Computed properties of Ra2ZnF6 (P-3m1)

This crystal was derived from Ba2MgF6 (P-3m1) by replacing Mg by Zn, then replacing Ba by Ra.

Our DFT code relaxed the cell in r2SCAN, with our DFT code's soft PAW datasets, plane waves to 540 eV, Gaussian smearing of 0.02 eV. A copy was also relaxed with the hybrid HSE06 (VASP), PBEsol (our DFT code) and the machine-learned potential PET-MAD-S 1.6.

Computing times, on virtual CPUs of a shared AMD EPYC server
Method | k-points | One run
r2SCAN (our DFT code) | 5×5×6 | 45 s on 1 CPU
PBEsol (our DFT code) | 5×5×6 | 33 s on 1 CPU
mBEEF (VASP) | 5×5×6 | not given
r2SCAN+D3(BJ)-ATM (our DFT code) | 5×5×6 | 58 s on 1 CPU
DD-PBE0 (our DFT code) | 3×3×3 | 82 s on 1 CPU
HSE06 (VASP) | 3×3×4 | not given
PET-MAD-S 1.6 | n/a | under 1 s on 1 CPU
One run is the wall time to compute the 9-atom cell from scratch, at fixed geometry with those k-points, plus any analysis of its bands, orbitals and charges, which differs between methods. One run of DD-PBE0 (our DFT code) leaves out the run for its permittivity. Semilocal runs correct the energies, forces and stresses of HSE06 (VASP) for a coarse k-mesh, and a single run's time leaves them out.

Spin-orbit coupling is left out of the properties listed below, though the crystal holds Ra. The HSE06 k-mesh is coarse, which can put its gap about 0.05 eV off.

Trigonal, P-3m1 (No. 164), with a = 5.882 Å, c = 4.657 Å
F 6i (0.3398, 0.1699, 0.230)
Zn 1a (0, 0, 0)
Ra 2d (1/3, 2/3, 0.270)

Zn has 6 F at 2.04 Å.

At 0 K, r2SCAN finds no imaginary vibration at the zone centre.

Property | Method and value
Band gap (eV) | r2SCAN gives 6.26, HSE06 gives 7.63, PBEsol gives 5.35
Formation energy (eV/atom) | r2SCAN gives −3.610, HSE06 gives −3.448, PBEsol gives −3.301, PET-MAD-S 1.6 gives −3.699
Volume per atom (Å³) | r2SCAN gives 15.50, HSE06 gives 15.73, PBEsol gives 15.20, PET-MAD-S 1.6 gives 16.07
Mean static permittivity | r2SCAN gives 12.3, PBEsol gives 14.4
Bulk modulus (GPa) | PBEsol gives 74, PET-MAD-S 1.6 gives 70
Harmonic-mean electron mass (m_e) | r2SCAN gives 0.402, PBEsol gives 0.384
Long-wavelength refractive index | r2SCAN gives 1.61, PBEsol gives 1.68
Shear modulus (GPa) | PBEsol gives 32, PET-MAD-S 1.6 gives 29
Debye temperature from elasticity (K) | PBEsol gives 274, PET-MAD-S 1.6 gives 265

In r2SCAN the gap is nearly direct; the valence edge is mainly F p and Zn d. The hybrid DD-PBE0 in our DFT code disagrees on the band gap, giving 10.16 eV.